Relaxed structures: BeS

Hydrostatic pressure was applied to BeS. The atoms and the lattice relaxed at each pressure.

BeS (P63mc), at 5 GPa, relaxed in PBE (Quantum ESPRESSO):
{"group": "P6_3mc", "cell": {"a": 3.383, "c": 5.579}, "sites": [["Be", "2b", "1/3", "2/3", 0.0006], ["S", "2b", "1/3", "2/3", 0.3744]]}

BeS (P63mc), at 10 GPa, relaxed in PBE (Quantum ESPRESSO):
{"group": "P6_3mc", "cell": {"a": 3.335, "c": 5.506}, "sites": [["Be", "2b", "1/3", "2/3", 0.0008], ["S", "2b", "1/3", "2/3", 0.3742]]}

BeS (P63mc), at 20 GPa, relaxed in PBE (Quantum ESPRESSO):
{"group": "P6_3mc", "cell": {"a": 3.257, "c": 5.389}, "sites": [["Be", "2b", "1/3", "2/3", 0.0011], ["S", "2b", "1/3", "2/3", 0.3739]]}
